Relaxed structures: KHTe

The amount of Se in KHTe was varied, by putting it in place of one Te atom (3-fold site) in cells of 36, 18 and 12 atoms. In each cell the atoms and the lattice relaxed.

Se substituting for Te (3-fold site) in KHTe (P1), 16.7% Se, relaxed in PBEsol (our DFT code) (doubtful: differences from other cells or methods may come from unequal k-meshes, smearings or other settings):
18
Lattice="-5.5525 0.2815 6.0281 2.846 -4.6416 5.9253 2.6529 5.1665 6.0492" pbc="T T T"
H -2.917 1.275 5.828
K -0.114 0.307 6.03
H 2.536 1.445 6.057
H 2.106 2.083 6.16
Te 2.73 -1.557 7.293
Te -2.811 -1.542 7.357
Te -0.151 3.559 7.433
K -0.003 -2.957 8.945
K 2.559 2.244 9.105
K -2.831 2.318 9.166
Te -2.844 -0.857 10.477
Te 2.712 -0.938 10.49
Se -0.129 3.915 10.732
H -0.311 -2.651 11.93
K -0.072 0.593 11.908
H 2.571 1.77 11.91
H 2.118 2.395 11.986
K -2.831 5.429 12.01

Se substituting for Te (3-fold site) in KHTe (P1), 16.7% Se, relaxed in HISS (our DFT code) (doubtful):
18
Lattice="-5.5909 0.1119 6.3287 2.8865 -4.8331 6.3795 2.6714 4.9864 6.214" pbc="T T T"
H -2.938 1.2 6.209
K -0.099 0.099 6.255
H 2.622 1.273 6.277
H 2.247 1.918 6.255
Te -2.842 -1.498 7.683
Te 2.759 -1.53 7.695
Te -0.156 3.422 7.665
K 2.59 1.807 9.439
K -0.022 -3.182 9.528
K -2.854 1.842 9.49
Te -2.85 -1.452 11.246
Te 2.724 -1.457 11.266
Se -0.182 3.444 11.305
H 2.626 1.473 12.488
H 2.162 2.058 12.527
H -0.324 -2.939 12.57
K -0.066 0.291 12.565
K -2.675 -4.703 12.659

Se substituting for Te (3-fold site) in KHTe (P1), 16.7% Se, relaxed in HSE06 (VASP) (doubtful):
18
Lattice="-5.6137 0.108 6.3309 2.884 -4.8369 6.3717 2.6763 4.9961 6.2068" pbc="T T T"
K -0.105 0.101 6.248
H -2.953 1.207 6.215
H 2.622 1.269 6.258
H 2.252 1.925 6.254
Te -2.848 -1.498 7.691
Te 2.766 -1.53 7.698
Te -0.154 3.423 7.664
K 2.596 1.807 9.423
K -0.035 -3.184 9.519
K -2.87 1.844 9.48
Te -2.88 -1.453 11.229
Te 2.713 -1.452 11.239
Se -0.196 3.454 11.288
H 2.622 1.47 12.482
H 2.163 2.063 12.533
H -0.361 -2.936 12.569
K -0.082 0.29 12.556
K -2.704 -4.713 12.655

Se substituting for Te (3-fold site) in KHTe (P1), 25% Se, relaxed in PBEsol (our DFT code) (doubtful: differences from other cells or methods may come from unequal k-meshes, smearings or other settings):
12
Lattice="-2.9414 4.8595 0.1015 -2.8422 -4.5971 6.0361 5.3921 0.1309 5.7848" pbc="T T T"
K -2.924 1.61 3.036
Te -0.503 3.527 4.599
Se -3.158 -1.274 4.766
H 2.389 1.361 5.828
H -0.636 -2.822 5.929
K -0.29 0.237 5.867
H -3.21 1.363 5.931
H 1.987 2.013 5.946
Te 2.719 -1.45 7.338
Te -2.874 -1.397 7.414
K -0.116 -2.857 8.935
K 2.571 -4.404 11.736

Se substituting for Te (3-fold site) in KHTe (P1), 25% Se, relaxed in HSE06 (VASP) (doubtful):
12
Lattice="-2.9135 4.8961 0.0156 -2.7932 -4.731 6.3249 5.4937 0.1148 6.138" pbc="T T T"
K -2.96 1.637 3.161
Te -0.296 3.434 4.838
Se -3.011 -1.419 5.039
H -3.093 1.346 6.107
H 2.549 1.322 6.143
H -0.551 -2.904 6.196
K -0.2 0.143 6.17
H 2.191 1.977 6.223
K -2.781 -4.654 6.258
Te -2.905 -1.455 7.649
Te 2.709 -1.493 7.622
K -0.086 -2.968 9.432
